Relaxed structures: Hf6NO

Films of Hf6NO were cut with (10-10) or (11-20) faces. Each has the bulk's composition, and bare surfaces. The in-plane lattice was held at the bulk's, and all atoms relaxed.

The (10-10) surface of Hf6NO (R-3), 8.0 Å film, relaxed in r2SCAN:
40
Lattice="5.5599 0 0 0 15.4602 0 0 0 19.4583" pbc="T T F"
Hf 1.053 1.346 6.637
O 2.768 5.174 6.573
Hf 1.071 6.435 6.641
Hf 4.499 8.959 6.624
Hf 1.172 11.637 6.605
N 2.767 12.932 6.608
Hf 4.451 14.11 6.581
Hf 4.425 3.88 6.658
N 5.507 2.58 8.029
O 0.057 10.284 7.989
Hf 3.703 1.261 8.144
Hf 1.769 3.879 8.081
Hf 3.685 6.458 8.141
Hf 3.776 11.573 8.051
Hf 1.829 14.196 8.1
Hf 1.904 8.992 8.153
O 2.78 0 9.729
Hf 0.963 1.312 9.665
Hf 4.648 3.865 9.716
N 2.78 7.73 9.729
Hf 4.58 9.005 9.698
Hf 0.911 11.596 9.742
Hf 0.979 6.455 9.761
Hf 4.597 14.148 9.793
Hf 3.656 6.468 11.306
Hf 1.875 9.002 11.317
Hf 1.857 14.199 11.314
Hf 3.73 1.265 11.358
Hf 1.784 3.887 11.407
Hf 3.791 11.582 11.377
N 0.052 12.88 11.43
O 5.503 5.177 11.469
Hf 1.061 6.501 12.835
Hf 4.489 9.026 12.817
Hf 1.135 11.58 12.8
Hf 4.506 14.114 12.821
Hf 1.109 1.351 12.878
N 2.793 2.528 12.85
Hf 4.388 3.823 12.853
O 2.792 10.286 12.885

The (10-10) surface of Hf6NO (R-3), 8.0 Å film, relaxed in PBEsol:
40
Lattice="5.5148 0 0 0 15.3606 0 0 0 19.4583" pbc="T T F"
O 2.751 5.142 6.582
Hf 4.467 8.897 6.648
Hf 1.144 11.566 6.63
N 2.748 12.844 6.624
Hf 4.435 14.021 6.627
Hf 1.04 1.333 6.662
Hf 4.405 3.858 6.685
Hf 1.056 6.386 6.677
O 0.055 10.214 8.02
N 5.471 2.562 8.063
Hf 1.76 3.848 8.1
Hf 3.746 11.496 8.057
Hf 1.814 14.103 8.114
Hf 3.681 1.256 8.157
Hf 3.664 6.414 8.156
Hf 1.884 8.935 8.164
O 2.757 0 9.729
Hf 0.958 1.304 9.672
Hf 4.611 3.838 9.72
N 2.757 7.68 9.729
Hf 4.545 8.951 9.702
Hf 0.904 11.522 9.739
Hf 0.97 6.41 9.756
Hf 4.557 14.057 9.786
Hf 3.701 1.258 11.345
Hf 3.63 6.426 11.294
Hf 1.851 8.947 11.303
Hf 1.834 14.104 11.301
Hf 1.768 3.865 11.401
O 5.46 5.147 11.438
Hf 3.755 11.512 11.359
N 0.044 12.799 11.395
Hf 1.08 1.34 12.831
N 2.767 2.516 12.834
Hf 4.371 3.795 12.828
Hf 1.048 6.464 12.81
Hf 4.458 8.974 12.781
Hf 1.11 11.502 12.773
Hf 4.475 14.027 12.796
O 2.764 10.219 12.876

The (11-20) surface of Hf6NO (R-3), 11.0 Å film, relaxed in r2SCAN:
32
Lattice="8.2325 0.0068 0 -0.7277 6.0276 0 0 0 23.1832" pbc="T T F"
Hf 3.384 0.843 6.709
Hf 5.805 2.984 6.693
Hf -0.158 5.065 6.705
O 3.774 2.971 7.257
N 7.813 3.01 7.273
Hf 1.665 3.012 8.036
Hf 7.448 1.09 8.404
Hf 4.186 5.002 8.405
Hf 1.337 6.014 9.244
Hf 4.474 1.946 9.276
Hf 7.069 4.051 9.288
O 0.009 0.031 10.22
N 3.368 5.998 10.205
Hf 6.145 0.011 11.068
Hf 0.436 2.063 11.142
Hf 2.967 4.003 11.106
Hf 3.317 0.955 12.042
Hf 5.84 3.013 12.115
Hf 0.058 5.042 12.077
N -0.343 3.047 12.978
O 3.743 2.986 12.963
Hf 7.511 1.078 13.908
Hf 1.688 3.031 13.939
Hf 4.188 5.001 13.895
Hf 4.537 1.934 14.779
Hf 7.071 4.05 14.778
Hf 2.088 0.006 15.148
N 4.172 0.014 15.91
O 8.211 0.053 15.926
Hf 6.18 0.04 16.491
Hf 0.368 2.174 16.474
Hf 3.182 3.98 16.478

The (11-20) surface of Hf6NO (R-3), 11.0 Å film, relaxed in PBEsol:
32
Lattice="8.1711 0.0001 0 -0.7272 5.9854 0 0 0 23.1832" pbc="T T F"
Hf 5.764 2.959 6.731
Hf 3.351 0.845 6.762
Hf -0.149 5.035 6.756
O 3.738 2.972 7.298
N 7.76 2.971 7.319
Hf 1.652 2.994 8.066
Hf 7.391 1.076 8.428
Hf 4.152 4.96 8.426
Hf 4.444 1.936 9.298
Hf 7.014 4.012 9.311
Hf 1.322 5.974 9.264
O 0.01 0.026 10.236
N 3.337 5.957 10.218
Hf 6.101 0.006 11.073
Hf 0.432 2.047 11.144
Hf 2.937 3.972 11.108
Hf 3.289 0.946 12.039
Hf 5.792 2.987 12.11
Hf 0.057 5.007 12.075
O 3.712 2.967 12.947
N -0.343 3.021 12.965
Hf 7.449 1.057 13.885
Hf 1.672 3.004 13.919
Hf 4.152 4.966 13.872
Hf 4.502 1.917 14.755
Hf 7.014 4.019 14.757
Hf 1.343 5.984 15.117
N 4.133 0.022 15.864
O 8.155 0.021 15.885
Hf 0.371 2.148 16.421
Hf 3.144 3.944 16.427
Hf 6.129 0.034 16.452
